Relaxed structures: KBr3

In KBr3, every K atom was replaced by Na, Rb or Cs. Each began in the structure of KBr3, and the atoms and the lattice relaxed within its symmetry.

KBr3 (P-1), relaxed in HSE06 (our DFT code):
{"group": "P-1", "cell": {"a": 6.568, "b": 6.882, "c": 8.448, "alpha": 66.01, "beta": 69.08, "gamma": 80.2}, "sites": [["Br", "2i", 0.2253, 0.7972, 0.7347], ["Br", "2i", 0.2421, 0.7725, 0.0426], ["Br", "2i", 0.2666, 0.7347, 0.345], ["K", "2i", 0.245, 0.2475, 0.3389]]}

KBr3 (P-1), relaxed in r2SCAN+SOC (our DFT code):
{"group": "P-1", "cell": {"a": 6.503, "b": 6.765, "c": 8.249, "alpha": 105.67, "beta": 111.67, "gamma": 101.38}, "sites": [["Br", "2i", 0.0477, 0.7986, 0.2581], ["Br", "2i", 0.2897, 0.2271, 0.0477], ["Br", "2i", 0.365, 0.7276, 0.6482], ["K", "2i", 0.4159, 0.2463, 0.6669]]}

KBr3 (P-1), relaxed in B1WC (VASP):
{"group": "P-1", "cell": {"a": 6.529, "b": 6.743, "c": 8.253, "alpha": 66.87, "beta": 68.06, "gamma": 79.9}, "sites": [["Br", "2i", 0.2232, 0.8, 0.7287], ["Br", "2i", 0.2404, 0.7749, 0.0406], ["Br", "2i", 0.2665, 0.7363, 0.3498], ["K", "2i", 0.2473, 0.25, 0.3359]]}

KBr3 (P-1), relaxed in LDA (CP2K):
{"group": "P-1", "cell": {"a": 6.236, "b": 6.525, "c": 7.724, "alpha": 106.98, "beta": 109.35, "gamma": 102.53}, "sites": [["Br", "2i", 0.061, 0.7864, 0.2474], ["Br", "2i", 0.2931, 0.2279, 0.0575], ["Br", "2i", 0.3341, 0.7215, 0.636], ["K", "2i", 0.4002, 0.2455, 0.6623]]}

NaBr3 (P-1), relaxed in PBEsol (our DFT code) (doubtful: it relaxed to a cell whose proportions differ from the given one's by over 8%):
{"group": "P-1", "cell": {"a": 5.93, "b": 6.919, "c": 7.441, "alpha": 109.76, "beta": 103.91, "gamma": 102.16}, "sites": [["Br", "2i", 0.1589, 0.2497, 0.9316], ["Br", "2i", 0.1634, 0.7777, 0.3968], ["Br", "2i", 0.4848, 0.2711, 0.228], ["Na", "2i", 0.3356, 0.2532, 0.5819]]}

NaBr3 (P-1), relaxed in r2SCAN (our DFT code) (doubtful: two programs disagree under PBEsol):
{"group": "P-1", "cell": {"a": 5.866, "b": 7.005, "c": 7.473, "alpha": 110.49, "beta": 101.54, "gamma": 102.78}, "sites": [["Br", "2i", 0.159, 0.2494, 0.9345], ["Br", "2i", 0.1613, 0.777, 0.3896], ["Br", "2i", 0.482, 0.2726, 0.2213], ["Na", "2i", 0.3359, 0.2505, 0.5799]]}

NaBr3 (P-1), relaxed in r2SCAN+SOC (our DFT code):
{"group": "P-1", "cell": {"a": 5.867, "b": 6.999, "c": 7.477, "alpha": 110.48, "beta": 101.52, "gamma": 102.8}, "sites": [["Br", "2i", 0.1586, 0.2495, 0.9341], ["Br", "2i", 0.1612, 0.7766, 0.3901], ["Br", "2i", 0.4815, 0.2724, 0.2212], ["Na", "2i", 0.3359, 0.2506, 0.5799]]}

NaBr3 (P-1), relaxed in B1WC (VASP):
{"group": "P-1", "cell": {"a": 5.9, "b": 6.946, "c": 7.516, "alpha": 109.55, "beta": 104.43, "gamma": 101.58}, "sites": [["Br", "2i", 0.1625, 0.2538, 0.935], ["Br", "2i", 0.1637, 0.7766, 0.3973], ["Br", "2i", 0.4812, 0.2759, 0.2276], ["Na", "2i", 0.3317, 0.247, 0.5781]]}

RbBr3 (P-1), relaxed in HSE06 (our DFT code):
{"group": "P-1", "cell": {"a": 6.993, "b": 7.115, "c": 8.515, "alpha": 67.49, "beta": 67.89, "gamma": 80.01}, "sites": [["Br", "2i", 0.2318, 0.7854, 0.7186], ["Br", "2i", 0.235, 0.7712, 0.0222], ["Br", "2i", 0.249, 0.7443, 0.324], ["Rb", "2i", 0.2479, 0.247, 0.3315]]}

RbBr3 (P-1), relaxed in PBEsol (our DFT code):
{"group": "P-1", "cell": {"a": 6.818, "b": 6.952, "c": 8.254, "alpha": 67.69, "beta": 66.48, "gamma": 78.69}, "sites": [["Br", "2i", 0.2174, 0.8015, 0.7249], ["Br", "2i", 0.2356, 0.7744, 0.038], ["Br", "2i", 0.2661, 0.7321, 0.3492], ["Rb", "2i", 0.255, 0.2485, 0.3238]]}

RbBr3 (P-1), relaxed in r2SCAN (our DFT code):
{"group": "P-1", "cell": {"a": 6.813, "b": 7.031, "c": 8.444, "alpha": 66.48, "beta": 66.29, "gamma": 78.53}, "sites": [["Br", "2i", 0.2127, 0.8044, 0.7384], ["Br", "2i", 0.2395, 0.7777, 0.0435], ["Br", "2i", 0.2777, 0.7318, 0.3472], ["Rb", "2i", 0.2513, 0.2489, 0.3265]]}

RbBr3 (P-1), relaxed in r2SCAN+SOC (our DFT code):
{"group": "P-1", "cell": {"a": 6.804, "b": 7.032, "c": 8.448, "alpha": 66.42, "beta": 66.42, "gamma": 78.58}, "sites": [["Br", "2i", 0.2121, 0.8051, 0.7393], ["Br", "2i", 0.2399, 0.7781, 0.0445], ["Br", "2i", 0.2785, 0.7315, 0.3486], ["Rb", "2i", 0.2514, 0.2491, 0.3266]]}

RbBr3 (P-1), relaxed in B1WC (VASP):
{"group": "P-1", "cell": {"a": 6.894, "b": 6.997, "c": 8.303, "alpha": 67.91, "beta": 67.49, "gamma": 79.65}, "sites": [["Br", "2i", 0.2304, 0.7885, 0.7116], ["Br", "2i", 0.2348, 0.771, 0.0227], ["Br", "2i", 0.2504, 0.7415, 0.3314], ["Rb", "2i", 0.2507, 0.2472, 0.3287]]}

RbBr3 (P-1), relaxed in LDA (CP2K):
{"group": "P-1", "cell": {"a": 6.417, "b": 6.785, "c": 7.979, "alpha": 106.25, "beta": 111.97, "gamma": 100.54}, "sites": [["Br", "2i", 0.0619, 0.7969, 0.2428], ["Br", "2i", 0.296, 0.215, 0.0573], ["Br", "2i", 0.33, 0.7417, 0.6378], ["Rb", "2i", 0.3942, 0.2603, 0.6566]]}

CsBr3 (P-1), relaxed in HSE06 (our DFT code):
{"group": "P-1", "cell": {"a": 7.258, "b": 7.463, "c": 8.531, "alpha": 68.52, "beta": 69.75, "gamma": 79.79}, "sites": [["Br", "2i", 0.2285, 0.8092, 0.7325], ["Br", "2i", 0.2382, 0.778, 0.0388], ["Br", "2i", 0.2551, 0.7348, 0.3426], ["Cs", "2i", 0.2471, 0.2486, 0.3204]]}

CsBr3 (P-1), relaxed in PBEsol (our DFT code):
{"group": "P-1", "cell": {"a": 7.165, "b": 7.241, "c": 8.255, "alpha": 69.13, "beta": 67.94, "gamma": 78.3}, "sites": [["Br", "2i", 0.2272, 0.8094, 0.7181], ["Br", "2i", 0.2352, 0.7772, 0.0357], ["Br", "2i", 0.2555, 0.7295, 0.3518], ["Cs", "2i", 0.2525, 0.2483, 0.3098]]}

CsBr3 (P-1), relaxed in r2SCAN (our DFT code):
{"group": "P-1", "cell": {"a": 7.231, "b": 7.372, "c": 8.485, "alpha": 67.8, "beta": 67.27, "gamma": 77.57}, "sites": [["Br", "2i", 0.2209, 0.8142, 0.7325], ["Br", "2i", 0.2367, 0.7817, 0.041], ["Br", "2i", 0.2663, 0.7297, 0.3477], ["Cs", "2i", 0.2496, 0.2489, 0.3116]]}

CsBr3 (P-1), relaxed in r2SCAN+SOC (our DFT code):
{"group": "P-1", "cell": {"a": 7.188, "b": 7.366, "c": 8.48, "alpha": 67.91, "beta": 67.69, "gamma": 78.07}, "sites": [["Br", "2i", 0.218, 0.8178, 0.7361], ["Br", "2i", 0.2383, 0.7837, 0.0441], ["Br", "2i", 0.2703, 0.7307, 0.3507], ["Cs", "2i", 0.2502, 0.2509, 0.3135]]}

CsBr3 (P-1), relaxed in B1WC (VASP):
{"group": "P-1", "cell": {"a": 7.191, "b": 7.303, "c": 8.307, "alpha": 68.96, "beta": 68.41, "gamma": 79.76}, "sites": [["Br", "2i", 0.2271, 0.8002, 0.718], ["Br", "2i", 0.2339, 0.7749, 0.0301], ["Br", "2i", 0.2503, 0.7383, 0.3402], ["Cs", "2i", 0.2527, 0.2487, 0.3203]]}

RbBr3 (P-1), held on the lattice of KBr3, relaxed in HSE06 (our DFT code):
{"group": "P-1", "cell": {"a": 6.597, "b": 6.88, "c": 8.456, "alpha": 66.06, "beta": 68.8, "gamma": 80.01}, "sites": [["Br", "2i", 0.2088, 0.7993, 0.7528], ["Br", "2i", 0.2454, 0.7825, 0.0481], ["Br", "2i", 0.2887, 0.7418, 0.3464], ["Rb", "2i", 0.2463, 0.254, 0.3422]]}

RbBr3 (P-1), held on the lattice of KBr3, relaxed in PBEsol (our DFT code):
{"group": "P-1", "cell": {"a": 6.515, "b": 6.704, "c": 8.15, "alpha": 104.36, "beta": 112.82, "gamma": 101.24}, "sites": [["Br", "2i", 0.0515, 0.797, 0.2496], ["Br", "2i", 0.2923, 0.2171, 0.0494], ["Br", "2i", 0.3466, 0.7385, 0.6466], ["Rb", "2i", 0.4078, 0.2551, 0.661]]}

RbBr3 (P-1), held on the lattice of KBr3, relaxed in r2SCAN (our DFT code):
{"group": "P-1", "cell": {"a": 6.501, "b": 6.766, "c": 8.249, "alpha": 105.71, "beta": 111.72, "gamma": 101.35}, "sites": [["Br", "2i", 0.045, 0.7873, 0.2323], ["Br", "2i", 0.3, 0.2215, 0.0547], ["Br", "2i", 0.3384, 0.7367, 0.6505], ["Rb", "2i", 0.3978, 0.2493, 0.6497]]}

RbBr3 (P-1), held on the lattice of KBr3, relaxed in r2SCAN+SOC (our DFT code):
{"group": "P-1", "cell": {"a": 6.496, "b": 6.765, "c": 8.254, "alpha": 105.74, "beta": 111.69, "gamma": 101.33}, "sites": [["Br", "2i", 0.0451, 0.7869, 0.232], ["Br", "2i", 0.3005, 0.2215, 0.055], ["Br", "2i", 0.3378, 0.7368, 0.6501], ["Rb", "2i", 0.3969, 0.2493, 0.6489]]}

RbBr3 (P-1), held on the lattice of KBr3, relaxed in B1WC (VASP):
{"group": "P-1", "cell": {"a": 6.541, "b": 6.746, "c": 8.254, "alpha": 66.91, "beta": 67.64, "gamma": 79.74}, "sites": [["Br", "2i", 0.2073, 0.8071, 0.7448], ["Br", "2i", 0.2437, 0.7872, 0.0464], ["Br", "2i", 0.289, 0.7429, 0.3514], ["Rb", "2i", 0.2497, 0.258, 0.336]]}

RbBr3 (P-1), held on the lattice of KBr3, relaxed in LDA (CP2K):
{"group": "P-1", "cell": {"a": 6.233, "b": 6.514, "c": 7.769, "alpha": 106.65, "beta": 109.64, "gamma": 102.71}, "sites": [["Br", "2i", 0.0516, 0.7609, 0.2176], ["Br", "2i", 0.3023, 0.2235, 0.0616], ["Br", "2i", 0.3081, 0.7379, 0.6441], ["Rb", "2i", 0.3743, 0.2474, 0.6295]]}
